NbSi6C3Ge4 (R3m)

This crystal was built from SnSi6C3Ge4 (R3m; itself made from SiGe by substitution) by replacing Sn by Nb.

The geometry is from r2SCAN (VASP, 520 eV cutoff) under symmetry constraints. Values from PBEsol (VASP) and the machine-learned potential PET-MAD-S 1.6 follow a separate relaxation.

Computing times, on virtual CPUs of a shared Intel Xeon server
Method | k-points | One run
r2SCAN (VASP) | 9×9×9 | 4.6 min on 12 CPUs
PBEsol (VASP) | 9×9×9 | 2.4 min on 8 CPUs
PET-MAD-S 1.6 | n/a | under 1 s on 1 CPU
One run is the wall time to compute the 14-atom cell from scratch, at fixed geometry with those k-points, plus any analysis of its bands, orbitals and charges, which differs between methods.

The formation energy's elemental references include diamond-cubic C. The density of states is a broadened average over interpolated bands, and can be 20% or more from the value at the Fermi level itself.

Formation energy (eV/atom): r2SCAN gives 0.300, PBEsol gives 0.314, PET-MAD-S 1.6 gives 0.282
Volume per atom (Å³): r2SCAN gives 16.60, PBEsol gives 16.33, PET-MAD-S 1.6 gives 16.65
Bulk modulus (GPa): PET-MAD-S 1.6 gives 113
Density of states within 0.4 eV of E_F (states/eV per atom): r2SCAN gives 0.22, PBEsol gives 0.28

It has no band gap in r2SCAN. The tight-binding model GFN1-xTB disagrees on the density of states within 0.4 eV of E_F, giving 0.53 states/eV per atom.

At 0 K, PET-MAD-S 1.6 finds no imaginary vibration in a supercell of 56 atoms. In r2SCAN it is unstable against its elements.

The crystal is trigonal, R3m (No. 160, hexagonal axes), with a = 3.554 Å, c = 63.737 Å. Its sites are C 3a (0, 0, 0.8896), 3a (0, 0, 0.7455), 3a (0, 0, 0.0404); Si 3a (0, 0, 0.0106), 3a (0, 0, 0.2907), 3a (0, 0, 0.8603), 3a (0, 0, 0.1402), 3a (0, 0, 0.4208), 3a (0, 0, 0.7159); Ge 3a (0, 0, 0.3278), 3a (0, 0, 0.6070), 3a (0, 0, 0.1770), 3a (0, 0, 0.4580); Nb 3a (0, 0, 0.5661).